Relaxed structures: Sc3AlC

In Sc3AlC, every Al atom was replaced by In, Sn or Pb. Each began in the structure of Sc3AlC, and the atoms and the lattice relaxed within its symmetry.

Sc3PbC (Pm-3m), relaxed in PBE (GPAW):
{"group": "Pm-3m", "cell": {"a": 4.556}, "sites": [["C", "1b", 0.5, 0.5, 0.5], ["Pb", "1a", 0, 0, 0], ["Sc", "3c", 0, 0.5, 0.5]]}

Sc3PbC (Pm-3m), relaxed in r2SCAN (VASP):
{"group": "Pm-3m", "cell": {"a": 4.554}, "sites": [["C", "1b", 0.5, 0.5, 0.5], ["Pb", "1a", 0, 0, 0], ["Sc", "3c", 0, 0.5, 0.5]]}

Sc3SnC (Pm-3m), held on the lattice of Sc3AlC, relaxed in PBEsol (VASP):
{"group": "Pm-3m", "cell": {"a": 4.471}, "sites": [["C", "1b", 0.5, 0.5, 0.5], ["Sc", "3c", 0, 0.5, 0.5], ["Sn", "1a", 0, 0, 0]]}

Sc3SnC (Pm-3m), held on the lattice of Sc3AlC, relaxed in r2SCAN (VASP):
{"group": "Pm-3m", "cell": {"a": 4.51}, "sites": [["C", "1b", 0.5, 0.5, 0.5], ["Sc", "3c", 0, 0.5, 0.5], ["Sn", "1a", 0, 0, 0]]}
